Relaxed structures: In2PBr

Superlattices of In2PBr and Al2PBr were built with (001) interfaces. Each has n planes of In and then n of Al, and n was varied. Indices refer to the conventional cell of the ordered crystal (Pmn21). Each stands free: its atoms and lattice relaxed, so the two kinds of layer share one in-plane lattice. The two pure crystals are given unstrained, in the same structure.

AlInPBr (Pm), 4 + 4 superlattice, relaxed in PBEsol (Quantum ESPRESSO):
{"group": "Pm", "cell": {"a": 4.651, "b": 3.969, "c": 21.543, "beta": 90.21}, "sites": [["Al", "1a", 0.0859, 0, 0.4445], ["Al", "1a", 0.2889, 0, 0.5585], ["Al", "1b", 0.7152, 0.5, 0.3197], ["Al", "1b", 0.9239, 0.5, 0.6821], ["Br", "1a", 0.281, 0, 0.8163], ["Br", "1a", 0.3535, 0, 0.3334], ["Br", "1b", 0.6504, 0.5, 0.5737], ["Br", "1b", 0.7111, 0.5, 0.0761], ["In", "1a", 0.0442, 0, 0.941], ["In", "1a", 0.2587, 0, 0.0636], ["In", "1b", 0.7392, 0.5, 0.8017], ["In", "1b", 0.9477, 0.5, 0.2045], ["P", "1a", 0.1834, 0, 0.6632], ["P", "1a", 0.2653, 0, 0.1798], ["P", "1b", 0.7246, 0.5, 0.9179], ["P", "1b", 0.8272, 0.5, 0.4242]]}
